Computed properties of CaBa3O8 (R-3)

This crystal was derived from CaMg3O8 (R-3; itself made from MgO2 by substitution) by replacing Mg by Ba.

Quantum ESPRESSO relaxed the cell in LDA, with GBRV 1.5 ultrasoft LDA pseudopotentials, cutoffs of 40 Ry for the orbitals and 320 Ry for the density, and Gaussian smearing of 0.02 eV. That geometry also served for the hybrid HSE06@PBE (GPAW) and r2SCAN (VASP). A copy was also relaxed with the machine-learned potential SevenNet-l3i5.

Computing times, on virtual CPUs of a shared server
Method | k-points | One run
LDA (Quantum ESPRESSO) | 6×6×6 | 3.4 min on 2 CPUs
r2SCAN (VASP) | 6×6×6 | not given
HSE06@PBE (GPAW) | 3×3×3 | not given
SevenNet-l3i5 | n/a | under 1 s on 1 CPU
One run is the wall time to compute the 12-atom cell from scratch, at fixed geometry with those k-points, plus any analysis of its bands, orbitals and charges, which differs between methods.

A machine-learned potential finds that this structure, once disturbed, distorts and gains at least 62 meV per atom. The HSE06@PBE k-mesh misses a band edge, which was reached by a step of 0.51 eV along the LDA bands.

{"space_group": "R-3 (No. 148, hexagonal axes)", "abc_angstrom": [8.242, 8.242, 9.846], "angles": [90, 90, 120], "sites": [["O", "18f", 0.0682, 0.5765, 0.0428], ["O", "6c", 0, 0, 0.0738], ["Ba", "9d", 0, 0.5, 0.5], ["Ca", "3b", 0, 0, 0.5]]}

Ca has 6 O at 2.28 Å.

Property | Method and value
Band gap (eV) | LDA gives 2.57, HSE06@PBE gives 4.60, r2SCAN gives 3.10
Formation energy (eV/atom) | LDA gives −2.129, SevenNet-l3i5 gives −1.783
Volume per atom (Å³) | LDA gives 16.09, SevenNet-l3i5 gives 17.54
Harmonic-mean electron mass (m_e) | LDA gives 0.704
Harmonic-mean hole mass (m_e) | LDA gives 1.26

In LDA the gap is direct; the valence edge is mainly O p; the conduction edge is mainly Ba d and O p.

At 0 K, SevenNet-l3i5 finds it unstable against strain.